Computed properties of MoNi2 (P6/mmm)

The starting structure is a calculated one from the Alexandria database (agm002112270).

Our DFT code relaxed the cell in r2SCAN, with our DFT code's soft PAW datasets, plane waves to 500 eV, Gaussian smearing of 0.1 eV. That geometry also served for RPA@r2SCAN (VASP). A copy was also relaxed with the hybrid HSE06 (our DFT code) and PBEsol (our DFT code).

Computing times, on virtual CPUs of a shared AMD EPYC server
Method | k-points | One run
r2SCAN (our DFT code) | 11×11×15 | 22 s on 1 CPU
r2SCAN (VASP) | 11×11×15 | not given
PBEsol (our DFT code) | 11×11×15 | 16 s on 1 CPU
rMS-RPBEl (VASP) | 11×11×15 | not given
r2SCAN+rVV10 (VASP) | 11×11×15 | not given
HSE06 (our DFT code) | 9×9×12 | 17 s on 4 CPUs
HISS (our DFT code) | 9×9×12 | 18 s on 4 CPUs
RPA@r2SCAN (VASP) | n/a | not given
One run is the wall time to compute the 3-atom cell from scratch, at fixed geometry with those k-points, plus any analysis of its bands, orbitals and charges, which differs between methods. The RPA's time for a cell covers about twenty starts of its program, on the primitive cell and several k-meshes, which count as one run.

The properties listed below are for a state with no moment on Ni. The RPA's numerical error is about 5 meV per atom in a crystal with a clear gap and 15 in one without, or at times three times that, so it doesn't resolve smaller differences. Its formation energies count from magnetic elements whose own energies can be 0.1 to 0.2 eV per atom off. HSE06 tends to make a metal's bands too wide and its moments too large, so a GGA is often nearer to measurement. The density of states is a broadened average over interpolated bands, and can be 20% or more from the value at the Fermi level itself.

{"space_group": "P6/mmm (No. 191)", "abc_angstrom": [4.069, 4.069, 2.507], "angles": [90, 90, 120], "sites": [["Ni", "2d", 0.3333, 0.6667, 0.5], ["Mo", "1a", 0, 0, 0]]}

Property | r2SCAN | HSE06 | PBEsol | RPA@r2SCAN
Formation energy (eV/atom) | −0.021 | 0.121 | −0.091 | −0.010
Volume per atom (Å³) | 11.98 | 11.83 | 11.86 | n/a
Bulk modulus (GPa) | n/a | 262 | 262 | n/a
Density of states at E_F (states/eV per atom) | 0.81 | 0.58 | 0.86 | n/a
Shear modulus (GPa) | n/a | 98 | 109 | n/a
Debye temperature from elasticity (K) | n/a | 460 | 483 | n/a

It has no band gap in r2SCAN, and the states at the Fermi level are mainly Ni d and Mo d. It has none in HSE06 or HISS either. The force field EAM disagrees on the bulk modulus, giving 130 GPa.

At 0 K, PBEsol finds no imaginary vibration at the zone centre.